Computed properties of SiWSe5 (I4mm)

This crystal was built from SnWO5 (I4mm; itself made from Ta2O5 by substitution) by replacing Sn by Si, then replacing O by Se.

How was it computed?
Structure relaxed by PBEsol in the program VASP. Relaxed separately: the machine-learned potential PET-OMAD-S.

Computing times, on virtual CPUs of a shared server
Method | k-points | One run
PBEsol (VASP) | 9×9×9 | 2.9 min on 8 CPUs
r2SCAN (VASP) | 9×9×9 | 4.4 min on 16 CPUs
PET-OMAD-S | n/a | under 1 s on 1 CPU
One run is the wall time to compute the 7-atom cell from scratch, at fixed geometry with those k-points, plus any analysis of its bands, orbitals and charges, which differs between methods.

The cell's proportions changed by 35% as it relaxed. A machine-learned potential finds that this structure, once disturbed, distorts and gains at least 399 meV per atom. The density of states is a broadened average over interpolated bands, and can be 20% or more from the value at the Fermi level itself.

Where are the atoms?
The crystal is tetragonal (I4mm). Its primitive cell in extended XYZ format, in Å:
7
Lattice="-3.1349 3.1349 7.3686 3.1349 -3.1349 7.3686 3.1349 3.1349 -7.3686" pbc="T T T"
Se 0 0 0.607
Se 1.451 -1.451 10.775
Se -1.451 1.451 10.775
Se 1.451 1.451 10.775
Se 1.684 1.684 3.406
Si 0 0 12.356
W 0 0 2.886

What does the calculation predict?
Property | Method and value
Formation energy (eV/atom) | PBEsol gives 0.341
Volume per atom (Å³) | PBEsol gives 41.38, PET-OMAD-S gives 39.73
Density of states at E_F (states/eV per atom) | PBEsol gives 0.40

It has no band gap in PBEsol, and the states at the Fermi level are mainly Se p.

What is known of its stability?
At 0 K, PET-OMAD-S finds it unstable, with imaginary vibration at the zone centre (down to 43i cm⁻¹). In PBEsol it is unstable against its elements.